Relaxed structures: InS

The amount of Pb in InS was varied, by putting it in place of one In atom in cells of 32, 16 and 8 atoms. In each cell the atoms and the lattice relaxed.

Pb substituting for In in InS (Pnnm), 6.25% Pb, relaxed in r2SCAN:
32
Lattice="-0.1645 0.0451 -9.1225 -8.0437 0.0226 -4.4177 -0.001 10.8556 -0.0554" pbc="T T T"
In -6.163 6.75 -11.833
S -6.167 1.74 -11.457
S -6.175 9.2 -11.179
In -6.152 4.162 -10.752
In -4.157 9.594 -9.635
S -4.137 3.795 -9.205
S -0.162 6.935 -8.99
S -4.114 7.145 -8.95
Pb -0.159 1.425 -8.835
In -4.15 1.351 -8.5
In -6.079 6.783 -7.356
In -2.147 6.728 -7.343
S -2.129 1.718 -6.967
S -6.124 1.769 -6.881
S -2.111 9.177 -6.689
S -6.079 9.202 -6.635
In -2.119 4.139 -6.262
In -6.07 4.225 -6.209
In -0.093 9.583 -5.155
In -4.072 9.571 -5.073
S -0.085 3.767 -4.736
S -4.076 3.772 -4.643
S -4.091 7.123 -4.388
S -0.08 7.144 -4.449
In -0.073 1.332 -4.038
In -4.038 1.329 -3.939
In -2.07 6.761 -2.865
S -2.007 1.747 -2.392
S -2.043 9.18 -2.145
In -2.037 4.202 -1.719
In -0.009 9.308 -0.508
S -0.002 4.028 -0.129

Pb substituting for In in InS (Pnnm), 6.25% Pb, relaxed in PBEsol (doubtful: it relaxed to a cell whose proportions differ from the given one's by over 8%):
32
Lattice="-0.1525 0.0232 -8.457 -8.0133 0.0116 -4.0854 -0.0005 10.891 -0.0251" pbc="T T T"
In -6.132 6.774 -10.898
S -6.142 9.268 -10.473
S -6.101 1.681 -10.449
In -6.112 4.154 -9.981
In -4.137 9.583 -8.839
S -0.152 4.061 -8.452
S -4.097 3.86 -8.384
S -0.152 6.873 -8.437
S -4.094 7.084 -8.406
Pb -0.147 1.392 -8.164
In -4.127 1.361 -7.957
In -6.049 6.791 -6.753
In -2.125 6.762 -6.741
S -6.084 1.697 -6.255
S -2.14 1.67 -6.29
S -6.044 9.263 -6.258
S -2.1 9.257 -6.316
In -2.112 4.143 -5.824
In -6.053 4.188 -5.792
In -0.085 9.589 -4.707
In -4.045 9.572 -4.611
S -4.068 3.848 -4.155
S -0.077 3.829 -4.247
S -4.072 7.073 -4.176
S -0.076 7.104 -4.24
In -0.069 1.342 -3.808
In -4.024 1.349 -3.729
In -2.059 6.78 -2.595
S -2.006 1.685 -2.099
S -2.047 9.252 -2.1
In -2.021 4.176 -1.635
In -0.008 9.327 -0.427

Pb substituting for In in InS (Pnnm), 6.25% Pb, relaxed in r2SCAN+rVV10:
32
Lattice="-0.1563 0.0241 -8.6673 -8.0276 0.012 -4.1903 -0.0005 10.913 -0.0273" pbc="T T T"
In -6.147 6.776 -11.195
S -6.123 1.706 -10.762
S -6.155 9.258 -10.687
In -6.127 4.168 -10.218
In -4.143 9.62 -9.097
S -4.111 3.828 -8.644
S -0.155 6.937 -8.604
S -4.102 7.136 -8.57
Pb -0.151 1.389 -8.36
In -4.136 1.348 -8.112
In -6.062 6.797 -6.945
In -2.132 6.764 -6.933
S -6.102 1.728 -6.454
S -2.14 1.694 -6.498
S -2.105 9.246 -6.425
S -6.058 9.257 -6.374
In -2.116 4.156 -5.955
In -6.064 4.21 -5.913
In -0.087 9.62 -4.852
In -4.059 9.608 -4.763
S -0.079 3.804 -4.404
S -4.075 3.816 -4.309
S -0.077 7.148 -4.298
S -4.081 7.124 -4.236
In -0.07 1.332 -3.873
In -4.031 1.336 -3.778
In -2.064 6.785 -2.682
S -2.006 1.716 -2.192
S -2.047 9.244 -2.112
In -2.024 4.198 -1.651
In -0.008 9.361 -0.466
S -0.001 4.025 -0.036

Pb substituting for In in InS (Pnnm), 12.5% Pb, relaxed in r2SCAN:
16
Lattice="3.9269 0.0078 -4.3718 4.082 -0.0078 4.2274 -4.004 -11.1931 0.0954" pbc="T T T"
In 1.949 -4.256 -2.647
S 2.013 -9.395 -2.206
S 1.995 -1.736 -2.131
In 1.974 -6.897 -1.68
In 3.996 -1.319 -0.53
In -0.006 -1.655 -0.359
S -0.001 -7.353 -0.07
S 4.004 -7.081 -0.076
S 4.006 -3.808 0.028
S 0.001 -4.133 0.051
Pb 4.009 -9.762 0.208
In 0.009 -9.834 0.483
In 2.039 -4.264 1.652
S 1.991 -9.403 2.095
S 2.011 -1.744 2.17
In 2.049 -6.904 2.619

Pb substituting for In in InS (Pnnm), 12.5% Pb, relaxed in PBEsol:
16
Lattice="3.8975 0.0024 -4.1429 4.0443 -0.0024 3.9997 -3.9707 -11.2142 0.0795" pbc="T T T"
In 1.94 -4.25 -2.448
S 1.978 -1.702 -2.111
S 1.994 -9.44 -2.027
In 1.966 -6.924 -1.666
In 3.965 -1.345 -0.39
In -0.004 -1.666 -0.233
S -0.001 -4.175 -0.05
S 3.971 -3.871 -0.077
S 0 -7.302 0.018
S 3.972 -7.096 0.01
Pb 3.974 -9.798 0.112
In 0.006 -9.818 0.316
In 2.017 -4.252 1.623
S 1.979 -9.443 2.046
S 1.992 -1.705 1.961
In 2.019 -6.926 2.406

Pb substituting for In in InS (Pnnm), 12.5% Pb, relaxed in r2SCAN+rVV10:
16
Lattice="3.91 -0.0032 -4.2015 4.0589 0.0032 4.0578 -3.9845 -11.2479 0.0656" pbc="T T T"
In 1.945 -4.274 -2.509
S 2.008 -9.462 -2.081
S 1.988 -1.727 -2.124
In 1.972 -6.944 -1.678
In 3.978 -1.334 -0.449
In -0.005 -1.654 -0.285
S 0 -7.361 -0.024
S 3.985 -7.133 -0.024
S -0.001 -4.152 -0.031
S 3.985 -3.85 -0.05
Pb 3.988 -9.835 0.135
In 0.007 -9.867 0.365
In 2.024 -4.271 1.621
S 1.995 -1.724 2.007
S 1.977 -9.459 2.051
In 2.027 -6.94 2.452

Pb substituting for In in InS (Pnnm), 25% Pb, relaxed in r2SCAN:
8
Lattice="-4.0137 0 0.0724 -0.0739 -0.0639 -4.1009 -0.0021 -11.7491 -0.1146" pbc="T T T"
S -0.074 -7.569 -4.109
Pb -0.073 -10.28 -4.029
In -2.052 -4.525 -2.449
S -2.046 -1.897 -2.146
S -2.044 -9.773 -2.001
In -2.037 -7.227 -1.632
In -0.005 -1.728 -0.281
S -0.001 -4.253 -0.071

Pb substituting for In in InS (Pnnm), 25% Pb, relaxed in PBEsol:
8
Lattice="-3.9822 0 0.0718 -0.0727 -0.136 -4.0346 -0.0058 -11.5433 -0.3224" pbc="T T T"
S -0.073 -7.498 -4.07
Pb -0.072 -10.209 -3.997
In -2.037 -4.466 -2.523
S -2.034 -1.841 -2.319
S -2.027 -9.675 -1.98
In -2.022 -7.14 -1.696
In -0.008 -1.681 -0.455
S -0.004 -4.207 -0.244

Pb substituting for In in InS (Pnnm), 25% Pb, relaxed in r2SCAN+rVV10:
8
Lattice="-3.9947 0 0.072 -0.0731 -0.1698 -4.0565 -0.0076 -11.5923 -0.419" pbc="T T T"
Pb -0.073 -10.306 -4.051
S -0.075 -7.591 -4.149
In -2.045 -4.515 -2.591
S -2.041 -1.872 -2.386
S -2.034 -9.727 -2.022
In -2.029 -7.188 -1.74
In -0.01 -1.666 -0.537
S -0.005 -4.183 -0.281
